Crystal record: Eu2CuH6 (P-3m1)

Eu2CuH6 was derived from Eu2MgH6 (P-3m1) by replacing Mg by Cu.

Structure relaxed by PBEsol in our DFT code. Also run on that structure: the hybrid HSE06 (our DFT code) and PBEsol+U+SOC (VASP; U = 6 eV on Eu f).

Computing times, on virtual CPUs of a shared AMD EPYC server
Method | k-points | One run
PBEsol (our DFT code) | 7×7×8 | 42 s on 1 CPU
PBEsol+U+SOC (VASP) | 7×7×8 | not given
r2SCAN (VASP) | 7×7×8 | not given
HSE06 (our DFT code) | 7×7×8 | 55 s on 8 CPUs
One run is the wall time to compute the 9-atom cell from scratch, at fixed geometry with those k-points, plus any analysis of its bands, orbitals and charges, which differs between methods.

PBEsol: Without U the 4f levels lie too near the Fermi level. HSE06: An open 4f shell can settle in one of several states, which need not be the lowest. PBEsol+U+SOC: An open 4f shell can settle in one of several states; the spins' axis needn't be the easy one; the orbital moments and any gap depend on which of an open shell's states the run finds, which needn't be the lowest. HSE06 tends to make a metal's bands too wide and its moments too large, so a GGA is often nearer to measurement. Bulk Eu2CuH6 was computed with parallel spins. At its relaxed geometry under PBEsol, the lower of two antiparallel starts ends within 15 meV per magnetic atom, so the true order is left open.

Formation energy (eV/atom): PBEsol gives −0.462
Spin moment per atom (μB): PBEsol gives 1.48, HSE06 gives 1.50, PBEsol+U+SOC gives 1.52
Volume per atom (Å³): PBEsol gives 9.67
Bulk modulus (GPa): PBEsol gives 73

It has no band gap in PBEsol, and the states at the Fermi level are mainly Eu f. It has none in HSE06 either.

At 0 K, PBEsol finds no imaginary vibration at the zone centre.

data_Eu2CuH6
_symmetry_space_group_name_H-M 'P-3m1'
_symmetry_Int_Tables_number 164
_cell_length_a 4.993
_cell_length_b 4.993
_cell_length_c 4.031
_cell_angle_alpha 90
_cell_angle_beta 90
_cell_angle_gamma 120
loop_
_atom_site_label
_atom_site_fract_x
_atom_site_fract_y
_atom_site_fract_z
H1 0.345 0.1725 0.2343
Cu1 0 0 0
Eu1 0.3333 0.6667 0.2557